Relaxed structures: In2CO

Biaxial strain was applied to In2CO in the (0001) plane. Positive strain is tensile. Indices refer to the conventional cell of the ordered crystal (R-3m). The atoms and the rest of the lattice relaxed, so that the only stress is the imposed one.

In2CO (R-3m), -0.8% biaxial strain in the (0001) plane, relaxed in r2SCAN (VASP):
{"group": "R-3m", "cell": {"a": 3.449, "c": 34.18}, "sites": [["C", "6c", 0, 0, 0.1235], ["In", "3a", 0, 0, 0], ["In", "3b", 0, 0, 0.5], ["In", "6c", 0, 0, 0.2394], ["O", "6c", 0, 0, 0.3031]]}

In2CO (R-3m), -0.8% biaxial strain in the (0001) plane, relaxed in PBEsol (VASP):
{"group": "R-3m", "cell": {"a": 3.436, "c": 34.122}, "sites": [["C", "6c", 0, 0, 0.1237], ["In", "3a", 0, 0, 0], ["In", "3b", 0, 0, 0.5], ["In", "6c", 0, 0, 0.2394], ["O", "6c", 0, 0, 0.303]]}

In2CO (R-3m), +0.8% biaxial strain in the (0001) plane, relaxed in r2SCAN (VASP):
{"group": "R-3m", "cell": {"a": 3.505, "c": 33.838}, "sites": [["C", "6c", 0, 0, 0.1229], ["In", "3a", 0, 0, 0], ["In", "3b", 0, 0, 0.5], ["In", "6c", 0, 0, 0.2393], ["O", "6c", 0, 0, 0.3036]]}

In2CO (R-3m), +0.8% biaxial strain in the (0001) plane, relaxed in PBEsol (VASP):
{"group": "R-3m", "cell": {"a": 3.491, "c": 33.774}, "sites": [["C", "6c", 0, 0, 0.1232], ["In", "3a", 0, 0, 0], ["In", "3b", 0, 0, 0.5], ["In", "6c", 0, 0, 0.2393], ["O", "6c", 0, 0, 0.3035]]}

In2CO (R-3m), +1.6% biaxial strain in the (0001) plane, relaxed in r2SCAN (VASP):
{"group": "R-3m", "cell": {"a": 3.533, "c": 33.67}, "sites": [["C", "6c", 0, 0, 0.1227], ["In", "3a", 0, 0, 0], ["In", "3b", 0, 0, 0.5], ["In", "6c", 0, 0, 0.2393], ["O", "6c", 0, 0, 0.3038]]}

In2CO (R-3m), +1.6% biaxial strain in the (0001) plane, relaxed in PBEsol (VASP):
{"group": "R-3m", "cell": {"a": 3.519, "c": 33.604}, "sites": [["C", "6c", 0, 0, 0.1229], ["In", "3a", 0, 0, 0], ["In", "3b", 0, 0, 0.5], ["In", "6c", 0, 0, 0.2393], ["O", "6c", 0, 0, 0.3037]]}

In2CO (R-3m), +1.6% biaxial strain in the (0001) plane, other dimensions held, relaxed in r2SCAN (VASP):
{"group": "R-3m", "cell": {"a": 3.533, "c": 34.011}, "sites": [["C", "6c", 0, 0, 0.1227], ["In", "3a", 0, 0, 0], ["In", "3b", 0, 0, 0.5], ["In", "6c", 0, 0, 0.2393], ["O", "6c", 0, 0, 0.3037]]}

In2CO (R-3m), +1.6% biaxial strain in the (0001) plane, other dimensions held, relaxed in PBEsol (VASP):
{"group": "R-3m", "cell": {"a": 3.519, "c": 33.947}, "sites": [["C", "6c", 0, 0, 0.1229], ["In", "3a", 0, 0, 0], ["In", "3b", 0, 0, 0.5], ["In", "6c", 0, 0, 0.2393], ["O", "6c", 0, 0, 0.3036]]}
